Crystal record: Co2ZrSiGe (Cmmm)

This crystal was built from Co2ZrSi2 (I4/mmm) by making a 1 + 1 superlattice of Si and Ge (110) planes.

Structure relaxed by r2SCAN in the program VASP. Also run on that structure: BEEF-vdW (VASP). Relaxed separately: PBEsol (GPAW) and the machine-learned potential MACE-MPA-0.

Computing times, on virtual CPUs of a shared Intel Xeon server
Method | k-points | One run
r2SCAN (VASP) | 6×7×7 | not given
r2SCAN (GPAW) | 6×7×7 | 3.9 min on 8 CPUs
PBEsol (GPAW) | 6×7×7 | 2.4 min on 6 CPUs
BEEF-vdW (VASP) | 6×7×7 | not given
rSCAN (VASP) | 6×7×7 | not given
MACE-MPA-0 | n/a | under 1 s on 1 CPU
PBEsol+DMFT (w2dynamics) | 8×6×8 | not given
One run is the wall time to compute the 10-atom cell from scratch, at fixed geometry with those k-points, plus any analysis of its bands, orbitals and charges, which differs between methods. DMFT's k-points and times are for primitive cells, which can have fewer atoms, and one run covers its bands and all the iterations of its loop.

The properties listed below are for a state with no moment on Co. BEEF-vdW is a GGA with nonlocal correlation for dispersion forces, fitted with surface chemistry in mind. The density of states is a broadened average over interpolated bands, and can be 20% or more from the value at the Fermi level itself.

The crystal is orthorhombic (Cmmm). Its primitive cell in extended XYZ format, in Å:
10
Lattice="0 0 -5.326 2.548 -4.6594 0 -5.5623 -0.0154 0" pbc="T T T"
Ge -3.225 -1.764 0
Ge 0.211 -2.911 0
Si -1.975 -4.107 -2.663
Si -1.039 -0.568 -2.663
Co -2.781 -0.008 -3.948
Co -1.507 -2.337 -1.378
Co -1.507 -2.337 -3.948
Co -2.781 -0.008 -1.378
Zr 0 0 0
Zr 1.274 -2.33 -2.663

Property | Method and value
Formation energy (eV/atom) | r2SCAN gives −0.603, PBEsol gives −0.717, MACE-MPA-0 gives −0.652
Volume per atom (Å³) | r2SCAN gives 13.82, PBEsol gives 13.73, MACE-MPA-0 gives 14.11
Bulk modulus (GPa) | MACE-MPA-0 gives 187
Density of states within 0.4 eV of E_F (states/eV per atom) | r2SCAN gives 0.57, PBEsol gives 0.65, BEEF-vdW gives 0.66

It has no band gap in r2SCAN, and the states at the Fermi level are mainly Co d and Zr d. Dynamical mean-field theory (PBEsol+DMFT in w2dynamics; U = 7.3 eV and J = 0.88 eV on Co d) describes the paramagnet at 600 K. Such results depend on U and J. The paramagnet is a Fermi liquid. It has a mass enhancement of 1.3 and no large unscreened d moment.

At 0 K, MACE-MPA-0 finds no imaginary vibration in a supercell of 80 atoms.